Cu2ZnAsS4 (I-42m)

The starting structure is a calculated one from the Alexandria database (agm004872821).

The geometry is from r2SCAN (our DFT code, 500 eV cutoff) under symmetry constraints. Values from the hybrid HSE06 (our DFT code), PBEsol (our DFT code) and the machine-learned potential PET-OMAD-S follow a separate relaxation.

Computing times, on virtual CPUs of a shared AMD EPYC server
Method | k-points | One run
r2SCAN (our DFT code) | 9×9×9 | 96 s on 1 CPU
r2SCAN (VASP) | 9×9×9 | not given
PBEsol (our DFT code) | 9×9×9 | 60 s on 1 CPU
r2SCAN+SOC (our DFT code) | 9×9×9 | 2.5 min on 6 CPUs
HSE06 (our DFT code) | 7×7×7 | 66 s on 8 CPUs
PET-OMAD-S | n/a | under 1 s on 1 CPU
One run is the wall time to compute the 8-atom cell from scratch, at fixed geometry with those k-points, plus any analysis of its bands, orbitals and charges, which differs between methods.

The formation energy's elemental references include the S8 molecule. HSE06 tends to make a metal's bands too wide and its moments too large, so a GGA is often nearer to measurement. The density of states is a broadened average over interpolated bands, and can be 20% or more from the value at the Fermi level itself.

Property | r2SCAN | HSE06 | PBEsol | PET-OMAD-S
Formation energy (eV/atom) | −0.377 | −0.343 | −0.314 | −0.308
Volume per atom (Å³) | 19.30 | 19.58 | 18.86 | 18.79
Bulk modulus (GPa) | n/a | n/a | 80 | 78
Density of states at E_F (states/eV per atom) | 0.38 | 0.31 | 0.39 | n/a
Shear modulus (GPa) | n/a | n/a | 18 | 18
Debye temperature from elasticity (K) | n/a | n/a | 260 | 258
Highest phonon at Γ (cm⁻¹) | n/a | n/a | 314 | 312

It has no band gap in r2SCAN. It has none in HSE06 either.

At 0 K, PBEsol finds no imaginary vibration in a supercell of 64 atoms.

The crystal is tetragonal (I-42m). Its primitive cell in fractional coordinates:
a, b, c = 6.564, 6.564, 6.564 Å; α, β, γ = 131.72°, 131.72°, 70.67°
S 0.8866 0.3779 0
S 0.6221 0.6221 0.5087
S 0.3779 0.8866 0
S 0.1134 0.1134 0.4913
Cu 0.25 0.75 0.5
Cu 0.75 0.25 0.5
Zn 0 0 0
As 0.5 0.5 0